Relaxed structures: Hg3S2Se

Films of Hg3S2Se with (010) faces were cut to different thicknesses. Each has the bulk's composition, and bare surfaces. Indices refer to the conventional cell of the ordered crystal (Cmc21). On the hexagonal axes of the simpler crystal in which S and Se aren't told apart, (010) is of the type {10-10}. The in-plane lattice was held at the bulk's, and all atoms relaxed.

Hg3S2Se (Cmc21), relaxed in r2SCAN+D4:
{"group": "Cmc2_1", "cell": {"a": 12.708, "b": 7.33, "c": 6.921}, "sites": [["Hg", "4a", 0, 0.1767, 0.9986], ["Hg", "8b", 0.1714, 0.3378, 0.5173], ["S", "8b", 0.1685, 0.3352, 0.8875], ["Se", "4a", 0, 0.1701, 0.3855]]}

The (010) surface of Hg3S2Se (Cmc21), 3.6 Å film, relaxed in r2SCAN:
12
Lattice="6.9458 0 0 0 12.7621 0 0 0 14.2821" pbc="T T F"
Se 5.987 0 6.117
S 5.991 4.264 6.325
S 5.991 8.498 6.325
Hg 0.27 2.165 6.934
Hg 0.27 10.597 6.934
Hg 0.201 6.381 7.005
Hg 3.674 0 7.277
Hg 3.743 4.216 7.348
Hg 3.743 8.546 7.348
S 2.518 2.117 7.957
S 2.518 10.645 7.957
Se 2.514 6.381 8.165

The (010) surface of Hg3S2Se (Cmc21), 3.6 Å film, relaxed in PBEsol:
12
Lattice="6.8806 0 0 0 12.6496 0 0 0 14.2821" pbc="T T F"
Se 5.928 0 6.114
S 5.934 4.226 6.318
S 5.934 8.424 6.318
Hg 0.27 2.147 6.928
Hg 0.27 10.503 6.928
Hg 0.198 6.325 6.995
Hg 3.638 0 7.287
Hg 3.71 4.178 7.354
Hg 3.71 8.472 7.354
S 2.494 2.099 7.964
S 2.494 10.551 7.964
Se 2.488 6.325 8.168

The (010) surface of Hg3S2Se (Cmc21), 7.3 Å film, relaxed in r2SCAN:
24
Lattice="6.9458 0 0 0 12.7621 0 0 0 17.932" pbc="T T F"
Se 6.181 0 6.227
S 6.089 4.12 6.278
S 6.089 8.642 6.278
Hg 6.822 6.381 6.889
Hg 3.808 0 7.193
Hg 3.864 4.402 7.234
Hg 3.864 8.36 7.234
Hg 6.934 2.087 7.648
Hg 6.934 10.675 7.648
S 2.631 2.157 7.814
S 2.631 10.605 7.814
Se 2.412 6.381 7.997
Se 5.885 6.381 9.935
S 6.104 2.157 10.118
S 6.104 10.605 10.118
Hg 3.461 2.087 10.284
Hg 3.461 10.675 10.284
Hg 0.335 0 10.739
Hg 0.391 4.402 10.698
Hg 0.391 8.36 10.698
Hg 3.349 6.381 11.043
Se 2.708 0 11.705
S 2.616 4.12 11.654
S 2.616 8.642 11.654

The (010) surface of Hg3S2Se (Cmc21), 7.3 Å film, relaxed in PBEsol:
24
Lattice="6.8806 0 0 0 12.6496 0 0 0 17.932" pbc="T T F"
Se 6.119 0 6.245
S 6.047 4.116 6.293
S 6.047 8.534 6.293
Hg 6.775 6.325 7.093
Hg 3.769 0 7.221
Hg 3.821 4.281 7.246
Hg 3.821 8.369 7.246
Hg 6.846 2.104 7.621
Hg 6.846 10.545 7.621
S 2.584 2.126 7.844
S 2.584 10.523 7.844
Se 2.453 6.325 8.016
Se 5.893 6.325 9.916
S 6.025 2.126 10.088
S 6.025 10.523 10.088
Hg 3.406 2.104 10.311
Hg 3.406 10.545 10.311
Hg 0.329 0 10.711
Hg 0.381 4.281 10.686
Hg 0.381 8.369 10.686
Hg 3.335 6.325 10.839
S 2.607 4.116 11.639
S 2.607 8.534 11.639
Se 2.678 0 11.687

The (010) surface of Hg3S2Se (Cmc21), 10.9 Å film, relaxed in r2SCAN:
36
Lattice="6.9458 0 0 0 12.7621 0 0 0 21.582" pbc="T T F"
Se 6.225 0 6.255
S 6.14 4.091 6.268
S 6.14 8.671 6.268
Hg 6.721 6.381 6.843
Hg 3.853 0 7.201
Hg 3.885 4.337 7.181
Hg 3.885 8.425 7.181
Hg 0.033 2.081 7.697
Hg 0.033 10.681 7.697
S 2.656 2.142 7.834
Se 2.453 6.381 7.838
S 2.656 10.62 7.834
Se 6.122 6.381 9.888
S 6.089 2.152 10.12
S 6.089 10.61 10.12
Hg 3.478 2.077 10.311
Hg 3.478 10.685 10.311
Hg 3.561 6.381 10.486
Hg 0.088 0 11.096
Hg 0.005 4.304 11.271
Hg 0.005 8.458 11.271
S 2.616 4.229 11.462
S 2.616 8.533 11.462
Se 2.649 0 11.694
Se 5.926 0 13.744
S 6.129 4.239 13.748
S 6.129 8.523 13.748
Hg 3.506 4.3 13.885
Hg 3.506 8.462 13.885
Hg 0.412 2.044 14.401
Hg 0.38 6.381 14.381
Hg 0.412 10.718 14.401
Hg 3.248 0 14.739
S 2.667 2.29 15.314
Se 2.752 6.381 15.327
S 2.667 10.472 15.314

The (010) surface of Hg3S2Se (Cmc21), 10.9 Å film, relaxed in PBEsol:
36
Lattice="6.8806 0 0 0 12.6496 0 0 0 21.582" pbc="T T F"
Se 6.148 0 6.276
S 6.109 4.128 6.314
S 6.109 8.521 6.314
Hg 3.8 0 7.232
Hg 3.848 4.181 7.185
Hg 3.848 8.468 7.185
Hg 6.712 6.325 7.26
Hg 6.856 2.113 7.654
Hg 6.856 10.536 7.654
Se 2.517 6.325 7.819
S 2.591 2.109 7.868
S 2.591 10.54 7.868
Se 6.066 6.325 9.991
S 6.051 2.123 10.103
S 6.051 10.527 10.103
Hg 3.485 2.123 10.308
Hg 3.485 10.527 10.308
Hg 3.445 6.325 10.386
Hg 0.005 0 11.196
Hg 0.045 4.202 11.274
Hg 0.045 8.448 11.274
S 2.611 4.202 11.479
S 2.611 8.448 11.479
Se 2.626 0 11.591
S 6.031 4.215 13.714
S 6.031 8.434 13.714
Se 5.957 0 13.763
Hg 3.415 4.211 13.928
Hg 3.415 8.438 13.928
Hg 3.272 0 14.322
Hg 0.359 6.325 14.35
Hg 0.407 2.144 14.397
Hg 0.407 10.506 14.397
S 2.669 2.197 15.268
Se 2.708 6.325 15.306
S 2.669 10.453 15.268

The (010) surface of Hg3S2Se (Cmc21), 10.9 Å film, relaxed in r2SCAN+D4:
36
Lattice="6.9208 0 0 0 12.7081 0 0 0 21.582" pbc="T T F"
Se 6.205 0 6.253
S 6.112 4.068 6.269
S 6.112 8.64 6.269
Hg 6.701 6.354 6.844
Hg 3.843 0 7.215
Hg 3.87 4.322 7.201
Hg 3.87 8.386 7.201
Hg 0.032 2.071 7.703
Hg 0.032 10.637 7.703
S 2.644 2.132 7.856
Se 2.433 6.354 7.863
S 2.644 10.576 7.856
Se 6.102 6.354 9.87
S 6.067 2.143 10.119
S 6.067 10.565 10.119
Hg 3.47 2.064 10.323
Hg 3.47 10.644 10.323
Hg 3.557 6.354 10.497
Hg 0.097 0 11.085
Hg 0.009 4.29 11.259
Hg 0.009 8.418 11.259
S 2.607 4.211 11.463
S 2.607 8.497 11.463
Se 2.642 0 11.712
Se 5.893 0 13.719
S 6.104 4.222 13.726
S 6.104 8.486 13.726
Hg 3.493 4.283 13.879
Hg 3.493 8.425 13.879
Hg 0.41 2.032 14.381
Hg 0.383 6.354 14.367
Hg 0.41 10.676 14.381
Hg 3.241 0 14.738
S 2.652 2.286 15.313
Se 2.744 6.354 15.329
S 2.652 10.422 15.313
